Relaxed structures: Cu3SbS4

In Cu3SbS4, a fraction x of the Cu atoms was replaced by Li. Every composition used one cell of 16 atoms with 6 of these sites, and the atoms and the lattice relaxed.

Cu3SbS4 (Pmn21), relaxed in PBEsol (VASP):
{"group": "Pmn2_1", "cell": {"a": 7.513, "b": 6.49, "c": 6.221}, "sites": [["Cu", "2a", 0, 0.8338, 0.0021], ["Cu", "4b", 0.249, 0.3311, 0.0021], ["S", "2a", 0, 0.167, 0.895], ["S", "2a", 0, 0.8137, 0.3652], ["S", "4b", 0.234, 0.655, 0.865], ["Sb", "2a", 0, 0.1674, 0.4993]]}

Li3SbS4 (Pmn21), relaxed in PBEsol (VASP):
{"group": "Pmn2_1", "cell": {"a": 7.928, "b": 6.816, "c": 6.368}, "sites": [["Li", "2a", 0, 0.8452, 0.9916], ["Li", "4b", 0.2453, 0.6744, 0.4984], ["S", "2a", 0, 0.1812, 0.8712], ["S", "2a", 0, 0.8484, 0.3759], ["S", "4b", 0.2429, 0.3354, 0.3796], ["Sb", "2a", 0, 0.1726, 0.5012]]}
